Tetragonal NbNi6Sb from first principles

NbNi6Sb was derived from VNi6Sb (P4/mmm) by replacing V by Nb.

Our DFT code relaxed the cell in r2SCAN, with our DFT code's soft PAW datasets, plane waves to 500 eV, Gaussian smearing of 0.1 eV. A copy was also relaxed with the hybrid HSE06 (our DFT code), PBEsol (our DFT code) and the machine-learned potential MACE-MPA-0.

Computing times, on virtual CPUs of a shared AMD EPYC server
Method | k-points | One run
r2SCAN (our DFT code) | 11×11×5 | 45 s on 1 CPU
r2SCAN (VASP) | 11×11×5 | not given
PBEsol (our DFT code) | 11×11×5 | 35 s on 1 CPU
r2SCAN (our DFT code, second run) | 11×11×5 | 25 s on 1 CPU
HSE06 (our DFT code) | 9×9×4 | 34 s on 6 CPUs
HSE03 (our DFT code) | 9×9×4 | 34 s on 6 CPUs
MACE-MPA-0 | n/a | under 1 s on 1 CPU
One run is the wall time to compute the 8-atom cell from scratch, at fixed geometry with those k-points, plus any analysis of its bands, orbitals and charges, which differs between methods.

The properties listed below are for a state with no moment on Ni. HSE06 tends to make a metal's bands too wide and its moments too large, so a GGA is often nearer to measurement. The density of states is a broadened average over interpolated bands, and can be 20% or more from the value at the Fermi level itself. A review of the runs doubts the density of states, as the average over energy may be far from the value at the Fermi level itself, and can even change the other way.

Tetragonal, P4/mmm (No. 123), with a = 3.671 Å, c = 7.329 Å
Nb 1a (0, 0, 0)
Ni 1c (1/2, 1/2, 0), 1d (1/2, 1/2, 1/2), 4i (0, 1/2, 0.241)
Sb 1b (0, 0, 1/2)

At 0 K, PBEsol finds no imaginary vibration at the zone centre.

Property | r2SCAN | HSE06 | PBEsol | MACE-MPA-0
Formation energy (eV/atom) | −0.169 | −0.176 | −0.235 | −0.191
Volume per atom (Å³) | 12.35 | 12.25 | 12.21 | 12.76
Bulk modulus (GPa) | n/a | n/a | n/a | 176
Density of states at E_F (states/eV per atom) | 0.71 | 0.57 | 0.73 | n/a
Highest phonon at Γ (cm⁻¹) | n/a | n/a | 267 | 244

It has no band gap in r2SCAN, and the states at the Fermi level are mainly Ni d. It has none in HSE06 or HSE03 either.